Relaxed structures: NbSe2Cl2

A uniaxial stress strained a sheet of NbSe2Cl2 in its plane, at right angles to a shortest lattice vector. Positive strain is tensile. The atoms and the rest of the lattice relaxed, so that the only stress is the imposed one.

A sheet of NbSe2Cl2, relaxed in HSE06 (VASP):
10
Lattice="0 6.3738 0 -5.6954 -3.1869 0 0 0 17.3764" pbc="T T F"
Se 0 0.03 6.523
Cl -3.292 1.227 7.272
Cl -2.403 4.414 7.272
Se 0 1.932 7.76
Nb -1.467 0 8.688
Nb -4.229 3.187 8.688
Se 0 4.442 9.616
Cl -3.292 -1.227 10.105
Cl -2.403 1.96 10.105
Se 0 6.344 10.853

A sheet of NbSe2Cl2, relaxed in PBEsol (ABINIT):
10
Lattice="0 6.2687 0 -5.6731 -3.1344 0 0 0 17.3764" pbc="T T F"
Se 0 0.029 6.523
Cl -3.284 1.203 7.272
Cl -2.389 4.337 7.272
Se 0 1.948 7.769
Nb -1.476 0 8.688
Nb -4.197 3.134 8.688
Se 0 4.32 9.607
Cl -3.284 -1.203 10.105
Cl -2.389 1.932 10.105
Se 0 6.24 10.854

A sheet of NbSe2Cl2, relaxed in r2SCAN (VASP):
10
Lattice="0 6.3763 0 -5.7321 -3.1882 0 0 0 17.3764" pbc="T T F"
Se 0 0.029 6.508
Cl -3.317 1.217 7.263
Cl -2.415 4.405 7.263
Se 0 1.943 7.745
Nb -1.479 0 8.688
Nb -4.253 3.188 8.688
Se 0 4.433 9.631
Cl -3.317 -1.217 10.113
Cl -2.415 1.971 10.113
Se 0 6.348 10.868

A sheet of NbSe2Cl2, -2% uniaxial strain in its plane, at right angles to a shortest lattice vector, relaxed in HSE06 (VASP):
10
Lattice="0 6.4367 0 -5.5783 -3.2183 0 0 0 17.3764" pbc="T T F"
Se 0 0.052 6.514
Cl -3.24 1.24 7.262
Cl -2.338 4.458 7.262
Se 0 1.941 7.763
Nb -1.448 0 8.688
Nb -4.13 3.218 8.688
Se 0 4.495 9.613
Cl -3.24 -1.24 10.114
Cl -2.338 1.978 10.114
Se 0 6.385 10.863

A sheet of NbSe2Cl2, -2% uniaxial strain in its plane, at right angles to a shortest lattice vector, relaxed in PBEsol (ABINIT):
10
Lattice="0 6.3316 0 -5.5605 -3.1658 0 0 0 17.3764" pbc="T T F"
Se 0 0.054 6.513
Cl -3.231 1.223 7.259
Cl -2.329 4.389 7.259
Se 0 1.96 7.777
Nb -1.458 0 8.688
Nb -4.103 3.166 8.688
Se 0 4.372 9.6
Cl -3.231 -1.223 10.118
Cl -2.329 1.942 10.118
Se 0 6.277 10.863

A sheet of NbSe2Cl2, -2% uniaxial strain in its plane, at right angles to a shortest lattice vector, relaxed in r2SCAN (VASP):
10
Lattice="0 6.4399 0 -5.6171 -3.2199 0 0 0 17.3764" pbc="T T F"
Se 0 0.052 6.499
Cl -3.264 1.234 7.252
Cl -2.353 4.454 7.252
Se 0 1.954 7.751
Nb -1.46 0 8.688
Nb -4.157 3.22 8.688
Se 0 4.486 9.625
Cl -3.264 -1.234 10.124
Cl -2.353 1.986 10.124
Se 0 6.388 10.877

A sheet of NbSe2Cl2, -1% uniaxial strain in its plane, at right angles to a shortest lattice vector, relaxed in HSE06 (VASP):
10
Lattice="0 6.4052 0 -5.6352 -3.2026 0 0 0 17.3764" pbc="T T F"
Se 0 0.041 6.518
Cl -3.265 1.233 7.267
Cl -2.37 4.436 7.267
Se 0 1.937 7.762
Nb -1.457 0 8.688
Nb -4.178 3.203 8.688
Se 0 4.469 9.614
Cl -3.265 -1.233 10.11
Cl -2.37 1.969 10.11
Se 0 6.364 10.858

A sheet of NbSe2Cl2, -1% uniaxial strain in its plane, at right angles to a shortest lattice vector, relaxed in PBEsol (ABINIT):
10
Lattice="0 6.3015 0 -5.6172 -3.1507 0 0 0 17.3764" pbc="T T F"
Se 0 0.043 6.518
Cl -3.257 1.216 7.264
Cl -2.361 4.366 7.264
Se 0 1.955 7.775
Nb -1.467 0 8.688
Nb -4.15 3.151 8.688
Se 0 4.347 9.601
Cl -3.257 -1.216 10.113
Cl -2.361 1.935 10.113
Se 0 6.259 10.858

A sheet of NbSe2Cl2, -1% uniaxial strain in its plane, at right angles to a shortest lattice vector, relaxed in r2SCAN (VASP):
10
Lattice="0 6.4073 0 -5.6745 -3.2037 0 0 0 17.3764" pbc="T T F"
Se 0 0.04 6.504
Cl -3.291 1.225 7.259
Cl -2.384 4.428 7.259
Se 0 1.948 7.747
Nb -1.469 0 8.688
Nb -4.205 3.204 8.688
Se 0 4.459 9.629
Cl -3.291 -1.225 10.118
Cl -2.384 1.979 10.118
Se 0 6.367 10.873

A sheet of NbSe2Cl2, +1% uniaxial strain in its plane, at right angles to a shortest lattice vector, relaxed in HSE06 (VASP):
10
Lattice="0 6.3453 0 -5.749 -3.1727 0 0 0 17.3764" pbc="T T F"
Se 0 0.019 6.528
Cl -3.318 1.219 7.277
Cl -2.431 4.392 7.277
Se 0 1.927 7.758
Nb -1.475 0 8.688
Nb -4.274 3.173 8.688
Se 0 4.419 9.619
Cl -3.318 -1.219 10.1
Cl -2.431 1.954 10.1
Se 0 6.326 10.849

A sheet of NbSe2Cl2, +1% uniaxial strain in its plane, at right angles to a shortest lattice vector, relaxed in PBEsol (ABINIT):
10
Lattice="0 6.2364 0 -5.7307 -3.1182 0 0 0 17.3764" pbc="T T F"
Se 0 0.014 6.528
Cl -3.308 1.191 7.279
Cl -2.422 4.309 7.279
Se 0 1.942 7.765
Nb -1.486 0 8.688
Nb -4.245 3.118 8.688
Se 0 4.294 9.611
Cl -3.308 -1.191 10.098
Cl -2.422 1.927 10.098
Se 0 6.222 10.848

A sheet of NbSe2Cl2, +1% uniaxial strain in its plane, at right angles to a shortest lattice vector, relaxed in r2SCAN (VASP):
10
Lattice="0 6.3469 0 -5.7891 -3.1735 0 0 0 17.3764" pbc="T T F"
Se 0 0.017 6.513
Cl -3.344 1.209 7.268
Cl -2.445 4.383 7.268
Se 0 1.938 7.742
Nb -1.489 0 8.688
Nb -4.301 3.173 8.688
Se 0 4.409 9.634
Cl -3.344 -1.209 10.108
Cl -2.445 1.964 10.108
Se 0 6.33 10.863

A sheet of NbSe2Cl2, +2% uniaxial strain in its plane, at right angles to a shortest lattice vector, relaxed in HSE06 (VASP):
10
Lattice="0 6.3168 0 -5.806 -3.1584 0 0 0 17.3764" pbc="T T F"
Se 0 0.008 6.532
Cl -3.346 1.212 7.282
Cl -2.46 4.37 7.282
Se 0 1.921 7.755
Nb -1.485 0 8.688
Nb -4.321 3.158 8.688
Se 0 4.396 9.622
Cl -3.346 -1.212 10.095
Cl -2.46 1.947 10.095
Se 0 6.309 10.844

A sheet of NbSe2Cl2, +2% uniaxial strain in its plane, at right angles to a shortest lattice vector, relaxed in PBEsol (ABINIT):
10
Lattice="0 6.2078 0 -5.7874 -3.1039 0 0 0 17.3764" pbc="T T F"
Se 0 0 6.534
Cl -3.337 1.181 7.285
Cl -2.45 4.285 7.285
Se 0 1.935 7.761
Nb -1.496 0 8.688
Nb -4.291 3.104 8.688
Se 0 4.272 9.616
Cl -3.337 -1.181 10.091
Cl -2.45 1.923 10.091
Se 0 0 10.843

A sheet of NbSe2Cl2, +2% uniaxial strain in its plane, at right angles to a shortest lattice vector, relaxed in r2SCAN (VASP):
10
Lattice="0 6.3173 0 -5.8464 -3.1587 0 0 0 17.3764" pbc="T T F"
Se 0 0.004 6.519
Cl -3.373 1.201 7.274
Cl -2.474 4.359 7.274
Se 0 1.932 7.738
Nb -1.499 0 8.688
Nb -4.348 3.159 8.688
Se 0 4.386 9.638
Cl -3.373 -1.201 10.103
Cl -2.474 1.958 10.103
Se 0 6.313 10.858

A sheet of NbSe2Cl2, +2% uniaxial strain in its plane, at right angles to a shortest lattice vector, other dimensions held, relaxed in HSE06 (VASP):
10
Lattice="0 6.3805 0 -5.806 -3.1903 0 0 0 17.3764" pbc="T T F"
Se 0 0.013 6.535
Cl -3.347 1.23 7.282
Cl -2.459 4.421 7.282
Se 0 1.923 7.762
Nb -1.487 0 8.688
Nb -4.319 3.19 8.688
Se 0 4.457 9.615
Cl -3.347 -1.23 10.094
Cl -2.459 1.96 10.094
Se 0 6.368 10.842

A sheet of NbSe2Cl2, +2% uniaxial strain in its plane, at right angles to a shortest lattice vector, other dimensions held, relaxed in PBEsol (ABINIT):
10
Lattice="0 6.2687 0 -5.7874 -3.1344 0 0 0 17.3764" pbc="T T F"
Se 0 0.007 6.536
Cl -3.338 1.2 7.286
Cl -2.45 4.334 7.286
Se 0 1.938 7.771
Nb -1.499 0 8.688
Nb -4.289 3.134 8.688
Se 0 4.331 9.606
Cl -3.338 -1.2 10.091
Cl -2.45 1.935 10.091
Se 0 6.262 10.841

A sheet of NbSe2Cl2, +2% uniaxial strain in its plane, at right angles to a shortest lattice vector, other dimensions held, relaxed in r2SCAN (VASP):
10
Lattice="0 6.3796 0 -5.8464 -3.1898 0 0 0 17.3764" pbc="T T F"
Se 0 0.01 6.521
Cl -3.374 1.22 7.275
Cl -2.472 4.409 7.275
Se 0 1.935 7.747
Nb -1.501 0 8.688
Nb -4.345 3.19 8.688
Se 0 4.445 9.63
Cl -3.374 -1.22 10.102
Cl -2.472 1.97 10.102
Se 0 6.369 10.856
